Relaxed structures: Sr2SnO4

In Sr2SnO4, one Sr atom in 8 was replaced by Ca or Bi. All runs used one cell of 28 atoms, in which the atoms and the lattice relaxed.

Ca substituting for Sr in Sr2SnO4 (Cmce), 1 in 8, relaxed in r2SCAN:
28
Lattice="2.8123 -6.26 0.0048 5.7059 0.034 5.7623 -5.7055 -0.0431 5.7619" pbc="T T T"
O 1.547 -6.108 1.591
O 2.91 -2.024 2.619
Sr -0.069 -1.871 2.789
Sn 2.847 0.013 2.897
Sr 2.857 -4.413 2.963
O -0.039 -4.236 3.184
O 1.253 -0.236 4.153
O -1.571 -0.265 4.46
O 4.109 -0.18 4.501
O -3.028 -4.274 5.512
O 2.671 -4.226 5.478
Ca 5.866 -4.387 5.642
Sr 0.063 -4.423 5.697
Sn 2.825 -6.251 5.771
Sr -2.92 -1.888 5.833
Sr 2.765 -1.848 5.825
Sn 5.706 0.014 5.758
O 5.787 -2.068 5.973
O 0.075 -2.026 6.088
O 4.457 -5.9 6.982
O -1.317 -6.082 7.052
O 1.539 -6.057 7.376
O 2.832 -2.012 8.365
Sn 5.662 -6.231 8.629
Sr -0.089 -1.89 8.629
Sr 2.88 -4.395 8.706
O -0.089 -4.266 9.019
O 1.26 -0.161 9.912

Ca substituting for Sr in Sr2SnO4 (Cmce), 1 in 8, relaxed in PBEsol:
28
Lattice="2.7991 -6.1946 0.0033 5.7234 0.055 5.7706 -5.7227 -0.0609 5.7698" pbc="T T T"
O 1.545 -5.969 1.603
O 2.957 -2.005 2.572
Sr -0.121 -1.856 2.78
Sn 2.853 0.023 2.906
Sr 2.887 -4.361 2.978
O -0.114 -4.188 3.235
O 1.236 -0.298 4.139
O -1.592 -0.31 4.482
O 4.107 -0.214 4.527
O 2.622 -4.171 5.435
O -3.071 -4.236 5.455
Sr 0.074 -4.377 5.699
Ca 5.914 -4.323 5.659
Sn 2.811 -6.185 5.779
Sr -2.958 -1.88 5.847
Sr 2.737 -1.824 5.834
O 5.832 -2.036 6.037
O 0.094 -2.013 6.154
O -1.326 -5.981 7.044
O 4.468 -5.783 6.963
O 1.536 -5.937 7.406
O 2.896 -1.989 8.319
Sn 5.657 -6.153 8.636
Sr -0.137 -1.878 8.639
Sr 2.914 -4.341 8.721
O -0.157 -4.222 9.095
O 1.249 -0.219 9.903
Sn 0.006 -0.026 11.534

Ca substituting for Sr in Sr2SnO4 (Cmce), 1 in 8, relaxed in r2SCAN+rVV10:
28
Lattice="2.8018 -6.253 0.0044 5.6784 0.0315 5.737 -5.6797 -0.0407 5.7383" pbc="T T T"
O 1.544 -6.112 1.587
O 2.888 -2.026 2.616
Sr -0.06 -1.868 2.781
Sr 2.841 -4.407 2.945
Sn 2.834 0.012 2.884
O -0.032 -4.226 3.163
O 1.248 -0.23 4.136
O -1.565 -0.257 4.441
O 4.089 -0.175 4.48
O -3.008 -4.265 5.501
O 2.667 -4.218 5.462
Ca 5.827 -4.382 5.622
Sn 2.814 -6.244 5.747
Sr 0.059 -4.416 5.676
Sn 5.678 0.012 5.733
Sr -2.9 -1.885 5.806
Sr 2.762 -1.848 5.796
O 5.749 -2.072 5.936
O 0.065 -2.027 6.054
O 4.44 -5.896 6.95
O -1.308 -6.083 7.022
O 1.535 -6.055 7.344
O 2.805 -2.014 8.339
Sn 5.636 -6.226 8.592
Sr -0.078 -1.891 8.596
Sr 2.863 -4.389 8.667
O -0.083 -4.258 8.97
O 1.253 -0.154 9.871

Bi substituting for Sr in Sr2SnO4 (Cmce), 1 in 8, relaxed in r2SCAN:
28
Lattice="2.9176 -6.3122 0.0478 5.7915 -0.0652 5.8824 -5.761 -0.0107 5.8524" pbc="T T T"
O 1.526 -6.239 1.556
O 2.965 -2.114 2.556
Sr -0.021 -1.857 2.837
Sn 2.9 -0.083 2.934
Sn -2.873 -0.009 2.935
Sr 2.889 -4.487 3.004
O -0.014 -4.254 3.257
O 1.468 -0.407 4.431
O -1.397 -0.086 4.401
O -2.723 -4.249 5.58
O 3.351 -4.249 5.59
Bi 5.553 -4.337 5.691
Sr -0.099 -4.502 5.774
Sr -2.839 -1.879 5.912
Sn 0.012 -0.078 5.889
Sr 2.948 -1.805 6.015
O 5.724 -2.226 6.103
O -0.134 -2.119 6.206
O 1.462 -5.892 7.344
O -1.424 -6.15 7.4
O 4.317 -6.298 7.466
O 2.958 -2.156 8.569
Sr 0.041 -1.888 8.732
Sr 3.019 -4.53 8.937
O -0.096 -4.267 9.372
O -1.357 -0.303 10.194
O 1.51 -0.33 10.316
Sn 2.928 -6.338 11.762

Bi substituting for Sr in Sr2SnO4 (Cmce), 1 in 8, relaxed in PBEsol:
28
Lattice="2.9153 -6.2435 0.0469 5.7918 -0.0612 5.9038 -5.7584 -0.0105 5.8708" pbc="T T T"
O 1.52 -6.115 1.552
O 2.954 -2.107 2.534
Sr -0.021 -1.831 2.834
Sn 2.903 -0.08 2.943
Sn -2.874 -0.006 2.945
Sr 2.9 -4.44 3.039
O -0.039 -4.189 3.299
O -1.388 -0.104 4.403
O 1.479 -0.432 4.46
O -2.708 -4.187 5.539
O 3.347 -4.19 5.581
Bi 5.552 -4.317 5.724
Sr -0.113 -4.45 5.783
Sn 0.007 -0.076 5.91
Sr -2.825 -1.86 5.95
Sr 2.974 -1.782 6.044
O 5.71 -2.212 6.191
O -0.161 -2.108 6.268
O -1.432 -6.047 7.431
O 1.452 -5.789 7.36
O 4.313 -6.192 7.489
O 2.967 -2.138 8.542
Sr 0.052 -1.871 8.749
Sr 3.02 -4.472 8.963
O -0.089 -4.207 9.417
O -1.346 -0.334 10.221
O 1.521 -0.38 10.358
Sn 2.932 -6.266 11.796

Bi substituting for Sr in Sr2SnO4 (Cmce), 1 in 8, relaxed in r2SCAN+rVV10:
28
Lattice="2.9013 -6.2951 0.046 5.763 -0.0617 5.8605 -5.7316 -0.0104 5.8296" pbc="T T T"
O 1.515 -6.23 1.548
O 2.948 -2.109 2.549
Sr -0.018 -1.852 2.83
Sn 2.887 -0.079 2.923
Sn -2.861 -0.008 2.922
Sr 2.872 -4.473 2.991
O -0.009 -4.237 3.235
O 1.458 -0.4 4.409
O -1.395 -0.085 4.385
O -2.729 -4.233 5.564
O 3.331 -4.234 5.57
Bi 5.543 -4.327 5.681
Sr -0.095 -4.487 5.75
Sr -2.833 -1.87 5.885
Sn 0.013 -0.072 5.864
Sr 2.923 -1.807 5.987
O 5.716 -2.215 6.08
O -0.121 -2.114 6.176
O 1.453 -5.875 7.314
O 4.295 -6.274 7.433
O -1.416 -6.127 7.367
O 2.932 -2.151 8.543
Sr 0.046 -1.885 8.701
Sr 2.995 -4.516 8.902
O -0.08 -4.255 9.333
O -1.353 -0.308 10.158
O 1.499 -0.313 10.274
Sn 2.91 -6.32 11.716
